Relaxed structures: Ba3TaTi2O9

Shear strain was applied to Ba3TaTi2O9 between [100] and [001]. The strain is the decrease of the right angle between them, in hundredths of a radian. Only the atoms relaxed in the strained cells.

Ba3TaTi2O9 (P4/mmm), +1.12% shear strain between [100] and [001], relaxed in r2SCAN (VASP):
{"group": "P2/m", "cell": {"a": 4.033, "b": 4.033, "c": 12.166, "beta": 90.64}, "sites": [["Ba", "1e", 0.5, 0.5, 0], ["Ba", "2n", 0.4996, 0.5, 0.6784], ["O", "1a", 0, 0, 0], ["O", "1f", 0, 0.5, 0.5], ["O", "1g", 0.5, 0, 0.5], ["O", "2m", 0.0005, 0, 0.6637], ["O", "2m", 0.4997, 0, 0.1661], ["O", "2n", 0.0004, 0.5, 0.8339], ["Ta", "1c", 0, 0, 0.5], ["Ti", "2m", 0.0003, 0, 0.1611]]}

Ba3TaTi2O9 (P4/mmm), +1.12% shear strain between [100] and [001], relaxed in PBE (VASP):
{"group": "P2/m", "cell": {"a": 4.057, "b": 4.057, "c": 12.246, "beta": 90.64}, "sites": [["Ba", "1e", 0.5, 0.5, 0], ["Ba", "2n", 0.4994, 0.5, 0.6791], ["O", "1a", 0, 0, 0], ["O", "1f", 0, 0.5, 0.5], ["O", "1g", 0.5, 0, 0.5], ["O", "2m", 0.0007, 0, 0.6635], ["O", "2m", 0.4995, 0, 0.1659], ["O", "2n", 0.0004, 0.5, 0.8341], ["Ta", "1c", 0, 0, 0.5], ["Ti", "2m", 0.0004, 0, 0.1608]]}

Ba3TaTi2O9 (P4/mmm), +2.25% shear strain between [100] and [001], relaxed in r2SCAN (VASP):
{"group": "P2/m", "cell": {"a": 4.033, "b": 4.033, "c": 12.166, "beta": 91.29}, "sites": [["Ba", "1e", 0.5, 0.5, 0], ["Ba", "2n", 0.4991, 0.5, 0.6783], ["O", "1a", 0, 0, 0], ["O", "1f", 0, 0.5, 0.5], ["O", "1g", 0.5, 0, 0.5], ["O", "2m", 0.0011, 0, 0.6637], ["O", "2m", 0.4993, 0, 0.1661], ["O", "2n", 0.0009, 0.5, 0.8338], ["Ta", "1c", 0, 0, 0.5], ["Ti", "2m", 0.0006, 0, 0.1611]]}

Ba3TaTi2O9 (P4/mmm), +2.25% shear strain between [100] and [001], relaxed in PBE (VASP):
{"group": "P2/m", "cell": {"a": 4.057, "b": 4.057, "c": 12.247, "beta": 91.29}, "sites": [["Ba", "1e", 0.5, 0.5, 0], ["Ba", "2n", 0.4989, 0.5, 0.6791], ["O", "1a", 0, 0, 0], ["O", "1f", 0, 0.5, 0.5], ["O", "1g", 0.5, 0, 0.5], ["O", "2m", 0.0013, 0, 0.6635], ["O", "2m", 0.4989, 0, 0.1659], ["O", "2n", 0.0009, 0.5, 0.834], ["Ta", "1c", 0, 0, 0.5], ["Ti", "2m", 0.0009, 0, 0.1607]]}

Ba3TaTi2O9 (P4/mmm), +3.38% shear strain between [100] and [001], relaxed in r2SCAN (VASP):
{"group": "P2/m", "cell": {"a": 4.034, "b": 4.033, "c": 12.167, "beta": 91.94}, "sites": [["Ba", "1e", 0.5, 0.5, 0], ["Ba", "2n", 0.4987, 0.5, 0.6783], ["O", "1a", 0, 0, 0], ["O", "1f", 0, 0.5, 0.5], ["O", "1g", 0.5, 0, 0.5], ["O", "2m", 0.0017, 0, 0.6637], ["O", "2m", 0.4988, 0, 0.1661], ["O", "2n", 0.0013, 0.5, 0.8338], ["Ta", "1c", 0, 0, 0.5], ["Ti", "2m", 0.0009, 0, 0.1611]]}

Ba3TaTi2O9 (P4/mmm), +3.38% shear strain between [100] and [001], relaxed in PBE (VASP):
{"group": "P2/m", "cell": {"a": 4.057, "b": 4.057, "c": 12.248, "beta": 91.94}, "sites": [["Ba", "1e", 0.5, 0.5, 0], ["Ba", "2n", 0.4983, 0.5, 0.6791], ["O", "1a", 0, 0, 0], ["O", "1f", 0, 0.5, 0.5], ["O", "1g", 0.5, 0, 0.5], ["O", "2m", 0.0021, 0, 0.6635], ["O", "2m", 0.4983, 0, 0.166], ["O", "2n", 0.0015, 0.5, 0.834], ["Ta", "1c", 0, 0, 0.5], ["Ti", "2m", 0.0014, 0, 0.1607]]}
